Relaxed structures: In3GaP4

In In3GaP4, every P atom was replaced by N, As or Sb. Each began in the structure of In3GaP4, and the atoms and the lattice relaxed within its symmetry.

In3GaP4 (R3m), relaxed in r2SCAN:
{"group": "R3m", "cell": {"a": 4.097, "c": 40.256}, "sites": [["Ga", "3a", 0, 0, 0.4997], ["In", "3a", 0, 0, 0.2475], ["In", "3a", 0, 0, 0.7522], ["In", "3a", 0, 0, 0.9999], ["P", "3a", 0, 0, 0.1839], ["P", "3a", 0, 0, 0.4411], ["P", "3a", 0, 0, 0.6889], ["P", "3a", 0, 0, 0.9366]]}

In3GaN4 (R3m), relaxed in r2SCAN:
{"group": "R3m", "cell": {"a": 3.446, "c": 33.941}, "sites": [["Ga", "3a", 0, 0, 0.4991], ["In", "3a", 0, 0, 0.2468], ["In", "3a", 0, 0, 0.753], ["In", "3a", 0, 0, 0.9999], ["N", "3a", 0, 0, 0.1826], ["N", "3a", 0, 0, 0.4424], ["N", "3a", 0, 0, 0.6897], ["N", "3a", 0, 0, 0.9365]]}

In3GaAs4 (R3m), relaxed in r2SCAN:
{"group": "R3m", "cell": {"a": 4.243, "c": 41.673}, "sites": [["As", "3a", 0, 0, 0.1841], ["As", "3a", 0, 0, 0.4409], ["As", "3a", 0, 0, 0.6888], ["As", "3a", 0, 0, 0.9367], ["Ga", "3a", 0, 0, 0.4998], ["In", "3a", 0, 0, 0.2477], ["In", "3a", 0, 0, 0.7521], ["In", "3a", 0, 0, 0.9999]]}

In3GaSb4 (R3m), relaxed in r2SCAN:
{"group": "R3m", "cell": {"a": 4.563, "c": 44.783}, "sites": [["Ga", "3a", 0, 0, 0.5], ["In", "3a", 0, 0, 0.2479], ["In", "3a", 0, 0, 0.7519], ["In", "3a", 0, 0, 0.9999], ["Sb", "3a", 0, 0, 0.1845], ["Sb", "3a", 0, 0, 0.4405], ["Sb", "3a", 0, 0, 0.6886], ["Sb", "3a", 0, 0, 0.9367]]}

In3GaAs4 (R3m), held on the lattice of In3GaP4, relaxed in r2SCAN:
{"group": "R3m", "cell": {"a": 4.097, "c": 40.256}, "sites": [["As", "3a", 0, 0, 0.1837], ["As", "3a", 0, 0, 0.4412], ["As", "3a", 0, 0, 0.689], ["As", "3a", 0, 0, 0.9366], ["Ga", "3a", 0, 0, 0.5003], ["In", "3a", 0, 0, 0.2473], ["In", "3a", 0, 0, 0.7521], ["In", "3a", 0, 0, 0.9998]]}
